Relaxed structures: NbFe2Pd9

One point defect at a time was put into NbFe2Pd9: Pd vacancy (site 1 of 4); Fe-on-Pd antisite (site 2 of 4); B interstitial. The perfect cell has 48 atoms. Its lattice was held, and the atoms relaxed.

NbFe2Pd9 (P4/mmm), spin-polarized, not the ground state, relaxed in PBEsol:
{"group": "P4/mmm", "cell": {"a": 3.863, "c": 11.568}, "sites": [["Fe", "2g", 0, 0, 0.3399], ["Nb", "1a", 0, 0, 0], ["Pd", "1c", 0.5, 0.5, 0], ["Pd", "2e", 0, 0.5, 0.5], ["Pd", "2h", 0.5, 0.5, 0.3339], ["Pd", "4i", 0, 0.5, 0.1678]]}

A neutral Pd vacancy (site 1 of 4) in NbFe2Pd9 (P4/mmm), 48-atom cell, spin-polarized, not the ground state, relaxed in PBEsol:
{"group": "I4/mmm", "cell": {"a": 7.726, "c": 23.136}, "sites": [["Fe", "16m", 0.2495, 0.2495, 0.1696], ["Nb", "8h", 0.2454, 0.2454, 0.5], ["Pd", "2a", 0, 0, 0], ["Pd", "4c", 0, 0.5, 0], ["Pd", "4e", 0, 0, 0.1668], ["Pd", "4e", 0, 0, 0.334], ["Pd", "8g", 0, 0.5, 0.1665], ["Pd", "16n", 0, 0.246, 0.4183], ["Pd", "16n", 0, 0.2501, 0.2501], ["Pd", "16n", 0, 0.2507, 0.0836]]}

A neutral Fe-on-Pd antisite (site 2 of 4) in NbFe2Pd9 (P4/mmm), 48-atom cell, spin-polarized, not the ground state, relaxed in PBEsol:
{"group": "Immm", "cell": {"a": 7.726, "b": 7.726, "c": 23.136}, "sites": [["Fe", "2b", 0, 0.5, 0.5], ["Fe", "8m", 0.2464, 0.5, 0.421], ["Fe", "8m", 0.2499, 0.5, 0.0797], ["Nb", "8m", 0.2495, 0, 0.2501], ["Pd", "2a", 0, 0, 0], ["Pd", "2c", 0, 0, 0.5], ["Pd", "2d", 0, 0.5, 0], ["Pd", "4i", 0, 0, 0.166], ["Pd", "4i", 0, 0, 0.3349], ["Pd", "4j", 0, 0.5, 0.166], ["Pd", "4j", 0, 0.5, 0.3336], ["Pd", "8l", 0, 0.2495, 0.2501], ["Pd", "8l", 0, 0.2505, 0.0828], ["Pd", "8l", 0, 0.2561, 0.4178], ["Pd", "8n", 0.2486, 0.2541, 0.5], ["Pd", "16o", 0.2499, 0.2499, 0.3342]]}

A neutral B interstitial in NbFe2Pd9 (P4/mmm), 48-atom cell, spin-polarized, not the ground state, relaxed in PBEsol:
49
Lattice="0 7.7259 0 -7.7259 0 0 3.8629 3.8629 11.5678" pbc="T T T"
Pd -3.912 1.941 1.921
Pd -0.029 1.941 1.921
Pd -5.834 3.863 1.933
Pd -1.971 3.863 1.893
Pd -3.912 5.785 1.921
Pd -0.029 5.785 1.921
Pd -5.834 7.726 1.923
Pd -1.971 7.726 1.858
Pd -5.834 1.939 3.861
Pd -1.971 2.036 3.858
Fe -3.934 3.863 3.938
Fe -0.008 3.863 3.938
Pd -1.971 5.69 3.858
Pd -5.834 5.787 3.861
Fe -4.029 7.726 3.942
B -1.971 7.726 3.912
Fe 0.087 7.726 3.942
Pd -3.914 1.942 5.801
Pd -0.028 1.942 5.801
Pd -1.971 3.863 5.813
Pd 1.892 3.863 5.789
Pd -3.914 5.784 5.801
Pd -0.028 5.784 5.801
Pd 1.892 7.726 5.814
Pd -1.971 7.726 5.923
Fe -3.904 3.863 7.647
Fe -0.037 3.863 7.647
Pd -1.971 5.769 7.72
Pd 1.892 5.79 7.713
Fe -3.928 7.726 7.667
Fe -0.014 7.726 7.667
Pd -1.971 9.682 7.72
Pd 1.892 9.661 7.713
Pd -1.971 3.863 9.629
Pd 1.892 3.863 9.625
Pd -3.901 5.795 9.624
Pd -0.04 5.795 9.624
Pd -1.971 7.726 9.612
Pd 1.892 7.726 9.628
Pd -3.901 9.657 9.624
Pd -0.04 9.657 9.624
Nb -0.056 3.863 11.545
Nb 3.841 3.863 11.545
Pd 1.892 5.792 11.548
Pd 1.892 9.66 11.548
Pd -1.971 5.801 11.557
Nb -0.04 7.726 11.553
Nb 3.824 7.726 11.553
Pd -1.971 9.651 11.557
